Pr2Mn9Co3P7 (Pm)

The starting structure is that of Lu2Mn12P7 (P-6), with Lu replaced by Pr, and the Mn on one of its sites replaced by Co.

VASP relaxed the atoms and the lattice in PBE, with PBE PAW potentials (P, Mn_pv, Co, Pr_3), a 520 eV cutoff, Gaussian smearing of 0.1 eV and 3×3×7 k-points along the computed cell's own vectors. The spins are collinear and spin–orbit coupling is left out, so no moment has an orbital part. An atom's moment is the part within a sphere round it, so the atoms' moments needn't add up to the cell's. In a test, such moments on V to Ni lay typically 0.2 to 0.4 μB from measured ordered moments. In a test, a search of spin orders like the one below ended with antiparallel spins for three in four known antiferromagnets, and with parallel ones for seven in eight ferromagnets.

Computing times, on virtual CPUs of a shared Intel Xeon server
Method | k-points | Work | Runs | Total CPU time
PBE (VASP) | 3×3×7 | 1 cell of 21 atoms, relaxed | 9 | 6.4 h
A total includes any relaxation, mostly from another method's geometry, and further runs for band edges, spin states, other properties or references, whose cells and meshes can differ.

The relaxed crystal lies within 0.1 Å of the higher symmetry P-6. In a test of crystals so near a higher symmetry, about one in twenty had stopped over 1 meV per atom short of its minimum. The 4f electrons of Pr are frozen in the core, as in Pr³⁺, so no computed moment includes theirs. By Hund's rules the free ion has 3.2 μB, from spin and orbit together, and a crystal's field can lower that. The PBE formation energy is against the pure elements, each relaxed by the same method, and has no fitted corrections. In a test on known compounds, such values lay typically 0.05 eV per atom from measured enthalpies, and over 0.18 in one case of ten. It doesn't show whether the crystal is stable against other compounds.

The crystal is monoclinic, Pm (No. 6), with a = 9.259 Å, b = 3.678 Å, c = 9.266 Å, β = 119.9°. These and the sites are of the conventional cell, and the computed one has 21 atoms.

Element | Site | Position | Spin moment in PBE, without the 4f electrons of Pr (μB)
P | 1b | 0.5592, 1/2, 0.6255 | −0.01
P | 1b | 0.0660, 1/2, 0.4419 | −0.01
P | 1b | 0.3758, 1/2, 0.9310 | −0.02
P | 1a | 0.2614, 0, 0.2178 | −0.05
P | 1a | 0.9589, 0, 0.7397 | −0.05
P | 1a | 0.7820, 0, 0.0431 | 0.05
P | 1a | 0.6667, 0, 0.3355 | −0.01
Mn | 1a | 0.5121, 0, 0.4538 | −0.23
Mn | 1a | 0.9389, 0, 0.4875 | 0.65
Mn | 1a | 0.5484, 0, 0.0618 | −0.65
Mn | 1b | 0.2882, 1/2, 0.3811 | 2.12
Mn | 1b | 0.0944, 1/2, 0.7121 | 1.81
Mn | 1b | 0.6190, 1/2, 0.9059 | −1.90
Mn | 1b | 0.4389, 1/2, 0.2101 | 2.54
Mn | 1b | 0.7737, 1/2, 0.5590 | 2.40
Mn | 1b | 0.7820, 1/2, 0.2289 | −2.50
Co | 1a | 0.2362, 0, 0.9563 | −0.10
Co | 1a | 0.7221, 0, 0.7635 | −0.33
Co | 1a | 0.0432, 0, 0.2798 | 0.44
Pr | 1a | 0.3328, 0, 0.6661 | −0.01
Pr | 1b | 0, 1/2, 0.9996 | −0.01

Property | Method and value
Net spin moment of the 21-atom cell, without the 4f electrons of Pr | PBE gives 4.18 μB
Formation energy | PBE gives −0.682 eV/atom
Volume | PBE gives 13.03 Å³ per atom

In PBE the state given has antiparallel spins that don't cancel, and no gap or one of under 0.1 eV. Its spins started with sizes of 4 μB on Mn. The crystal was first relaxed from a start with parallel spins, and two other patterns of signs were then tried at that geometry. The lower lay 8 meV per atom of Mn below the first state, so it was relaxed in its turn and is the one given. The first had antiparallel spins that don't cancel, with a net moment of 11.26 μB for this cell. So small a difference leaves the true order open. The relaxation kept the symmetry of the atoms and their starting spins. Any distortions of under 0.02 Å were then averaged out. The crystal started in the space group P-6 and ended in Pm. That change may belong to this one state at 0 K, and need not be seen in a sample.